Relaxed structures: Cd5Zn2Se7

The amount of Ag in Cd5Zn2Se7 was varied, by putting it in place of one Cd atom (site 3 of 5) in cells of 42 and 14 atoms. In each cell the atoms and the lattice relaxed.

Ag substituting for Cd (site 3 of 5) in Cd5Zn2Se7 (R3m), 6.67% Ag, relaxed in r2SCAN:
42
Lattice="0.001 -7.3087 0.0005 -6.331 3.6552 -0.0011 2.1072 -1.2166 -24.4244" pbc="T T T"
Se -0.002 -4.871 -21.831
Se -2.113 -1.216 -21.829
Se -4.224 2.438 -21.832
Cd -0.001 -7.307 -20.844
Cd -2.112 -3.653 -20.845
Cd -4.224 0.003 -20.845
Se -2.112 -3.653 -18.205
Se -4.222 0.002 -18.205
Se -0.002 0.001 -18.205
Cd -4.222 -2.435 -17.211
Cd -0.002 -2.435 -17.211
Cd -2.112 1.219 -17.211
Se -4.222 -2.432 -14.566
Se 0.001 -2.437 -14.565
Se -2.114 1.218 -14.566
Zn -4.221 -4.867 -13.841
Zn -0.005 -4.874 -13.84
Zn -2.108 -1.219 -13.84
Se 0.029 -4.854 -11.406
Se -2.141 -1.2 -11.405
Se -4.222 2.404 -11.407
Cd -2.111 -3.654 -10.451
Cd -0.001 0.001 -10.451
Ag -4.222 0.002 -10.426
Se -2.111 -3.654 -7.801
Se -4.221 0.001 -7.804
Se -0.001 0.001 -7.801
Zn 0.025 -2.45 -7.105
Zn -4.221 -2.406 -7.105
Zn -2.136 1.204 -7.105
Se -2.104 -6.086 -4.645
Se -4.221 -2.443 -4.646
Se -0.007 -2.432 -4.645
Cd 0.007 -4.868 -3.677
Cd -2.118 -1.213 -3.678
Cd -4.222 2.429 -3.678
Se 0.001 -4.872 -1.031
Se -2.112 -1.217 -1.031
Se -4.221 2.436 -1.032
Cd -2.11 -3.654 -0.05
Cd 0 0 -0.05
Cd -4.221 0.001 -0.046

Ag substituting for Cd (site 3 of 5) in Cd5Zn2Se7 (R3m), 6.67% Ag, relaxed in PBEsol:
42
Lattice="0.0012 -7.2548 0.0006 -6.2847 3.6285 -0.0012 2.0914 -1.2075 -24.1982" pbc="T T T"
Se -0.002 -4.835 -21.627
Se -2.098 -1.207 -21.624
Se -4.193 2.42 -21.628
Cd -0.001 -7.253 -20.651
Cd -2.097 -3.626 -20.651
Cd -4.193 0.003 -20.651
Se -2.096 -3.626 -18.034
Se -4.191 0.002 -18.034
Se -0.002 0.001 -18.034
Cd -4.19 -2.417 -17.05
Cd -0.002 -2.417 -17.05
Cd -2.096 1.211 -17.05
Se -4.191 -2.414 -14.428
Se 0.001 -2.418 -14.427
Se -2.099 1.209 -14.428
Zn -4.191 -4.83 -13.713
Zn -0.006 -4.838 -13.712
Zn -2.092 -1.21 -13.712
Se 0.039 -4.812 -11.289
Se -2.137 -1.184 -11.289
Se -4.192 2.373 -11.29
Cd -2.095 -3.626 -10.364
Cd -0.001 0.001 -10.364
Ag -4.191 0.002 -10.328
Se -2.095 -3.626 -7.733
Se -4.191 0.001 -7.746
Se -0.001 0.001 -7.733
Zn -4.19 -2.39 -7.05
Zn 0.023 -2.431 -7.05
Zn -2.119 1.197 -7.05
Se -2.089 -6.041 -4.602
Se -4.19 -2.423 -4.602
Se -0.007 -2.414 -4.602
Cd 0.006 -4.832 -3.643
Cd -2.102 -1.204 -3.644
Cd -4.191 2.412 -3.644
Se 0.001 -4.836 -1.019
Se -2.096 -1.208 -1.02
Se -4.19 2.418 -1.02
Cd -2.094 -3.627 -0.049
Cd -4.19 0.001 -0.046
Cd 0 0 -0.049

Ag substituting for Cd (site 3 of 5) in Cd5Zn2Se7 (R3m), 6.67% Ag, relaxed in HSE06:
42
Lattice="0.0001 -7.3363 0.0001 -6.3536 3.6683 -0.0001 2.1176 -1.2226 -24.4761" pbc="T T T"
Se 0 -4.891 -21.873
Se -2.118 -1.223 -21.871
Se -4.236 2.446 -21.874
Cd -2.118 -3.669 -20.9
Cd -4.237 0.001 -20.901
Cd 0 0.001 -20.9
Se -2.118 -3.668 -18.251
Se -4.236 0 -18.251
Se 0 0 -18.251
Cd -4.236 -2.445 -17.272
Cd 0 -2.445 -17.272
Cd -2.118 1.223 -17.272
Se -4.235 -2.442 -14.618
Se 0.003 -2.447 -14.618
Se -2.12 1.221 -14.618
Zn -4.235 -4.885 -13.884
Zn -0.004 -4.894 -13.884
Zn -2.113 -1.226 -13.884
Se 0.024 -4.877 -11.429
Se -2.142 -1.209 -11.429
Se -4.236 2.418 -11.429
Cd -2.118 -3.668 -10.463
Ag -4.236 0 -10.456
Cd 0 0 -10.463
Se -2.118 -3.668 -7.816
Se -4.236 0 -7.821
Se 0 0 -7.816
Zn 0.029 -2.462 -7.103
Zn -4.236 -2.412 -7.103
Zn -2.147 1.206 -7.103
Se -2.112 -6.11 -4.63
Se -4.236 -2.452 -4.63
Se -0.006 -2.442 -4.629
Cd 0.006 -4.887 -3.672
Cd -2.124 -1.219 -3.672
Cd -4.236 2.438 -3.672
Se 0.001 -4.89 -1.018
Se -2.119 -1.222 -1.018
Se -4.236 2.445 -1.018
Cd -2.118 -3.668 -0.049
Cd -4.236 0 -0.045
Cd 0 0 -0.049

Ag substituting for Cd (site 3 of 5) in Cd5Zn2Se7 (R3m), 20% Ag, relaxed in r2SCAN:
14
Lattice="-4.2109 0 0 2.1055 -3.6468 0 2.1055 1.2156 24.2716" pbc="T T T"
Se 0 0 2.58
Cd 0 -2.431 3.575
Se 0 -2.431 6.213
Cd -2.105 -1.216 7.214
Se -2.105 -1.216 9.86
Zn 0 0 10.593
Se 0 0 13.027
Ag 0 -2.431 13.828
Se 0 -2.431 16.473
Zn 2.105 -1.216 17.133
Se 2.105 -1.216 19.604
Cd 0 0 20.574
Se 0 0 23.219
Cd 0 -2.431 24.211

Ag substituting for Cd (site 3 of 5) in Cd5Zn2Se7 (R3m), 20% Ag, relaxed in PBEsol:
14
Lattice="-4.1781 0 0 2.0891 -3.6184 0 2.0891 1.2061 24.0401" pbc="T T T"
Se 0 0 2.558
Cd 0 -2.412 3.544
Se 0 -2.412 6.159
Cd -2.089 -1.206 7.152
Se -2.089 -1.206 9.774
Zn 0 0 10.496
Se 0 0 12.919
Ag 0 -2.412 13.694
Se 0 -2.412 16.296
Zn 2.089 -1.206 16.955
Se 2.089 -1.206 19.41
Cd 0 0 20.377
Se 0 0 22.997
Cd 0 -2.412 23.981

Ag substituting for Cd (site 3 of 5) in Cd5Zn2Se7 (R3m), 20% Ag, relaxed in HSE06:
14
Lattice="-4.2363 0 0 2.1181 -3.6687 0 2.1181 1.2229 24.2104" pbc="T T T"
Se 0 0 2.581
Cd 0 -2.446 3.553
Se 0 -2.446 6.202
Cd -2.118 -1.223 7.18
Se -2.118 -1.223 9.833
Zn 0 0 10.57
Se 0 0 13.026
Ag 0 -2.446 13.772
Se 0 -2.446 16.428
Zn 2.118 -1.223 17.082
Se 2.118 -1.223 19.57
Cd 0 0 20.519
Se 0 0 23.172
Cd 0 -2.446 24.142
